Relaxed structures: Au2InSn

Films of Au2InSn with (100) faces were cut to different thicknesses. Each has the bulk's composition, and bare surfaces. Indices refer to the conventional cell of the ordered crystal (Pmn21). The in-plane lattice was held at the bulk's, and all atoms relaxed.

Au2InSn (Pmn21), relaxed in PBEsol (VASP):
{"group": "Pmn2_1", "cell": {"a": 4.066, "b": 7.576, "c": 5.52}, "sites": [["Au", "2a", 0, 0.3224, 0.5331], ["Au", "2a", 0, 0.8199, 0.7161], ["In", "2a", 0, 0.4147, 0.0198], ["Sn", "2a", 0, 0.9113, 0.231]]}

The (100) surface of Au2InSn (Pmn21), 4.0 Å film, relaxed in PBEsol (VASP):
8
Lattice="7.5715 0 0 0 5.5207 0 0 0 15.0169" pbc="T T F"
In 3.797 2.888 5.91
Au 4.082 0.137 6.205
Au 1.626 1.228 7.29
Sn 6.415 1.267 7.439
Sn 1.157 4.028 7.578
Au 5.946 3.989 7.727
Au 3.489 2.897 8.812
In 3.775 0.128 9.107

The (100) surface of Au2InSn (Pmn21), 6.1 Å film, relaxed in PBEsol (VASP):
12
Lattice="7.5715 0 0 0 5.5207 0 0 0 17.0337" pbc="T T F"
In 4.524 2.746 6.306
Au 5.066 0.053 6.475
Au 1.246 1.308 6.749
Sn 0.735 4.116 6.776
In 3.181 0.238 8.517
Sn 6.688 1.219 8.517
Au 2.737 3.046 8.517
Au 6.118 3.894 8.517
Au 1.246 1.308 10.285
Sn 0.735 4.116 10.258
Au 5.066 0.053 10.559
In 4.524 2.746 10.728

The (100) surface of Au2InSn (Pmn21), 8.1 Å film, relaxed in PBEsol (VASP):
16
Lattice="7.5715 0 0 0 5.5207 0 0 0 19.0506" pbc="T T F"
Sn 1.673 4.04 6.456
In 4.713 2.837 6.575
Au 2.387 1.223 6.669
Au 4.889 0.061 7.011
Sn 7.399 1.194 7.809
Au 6.877 3.911 8.192
Au 1.95 3.1 9.086
In 2.895 0.195 9.231
In 4.676 2.956 9.82
Au 5.621 0.34 9.965
Au 0.694 1.151 10.858
Sn 0.173 3.955 11.242
Au 2.682 2.821 12.039
Au 5.185 3.983 12.381
In 2.858 0.077 12.476
Sn 5.899 1.279 12.594
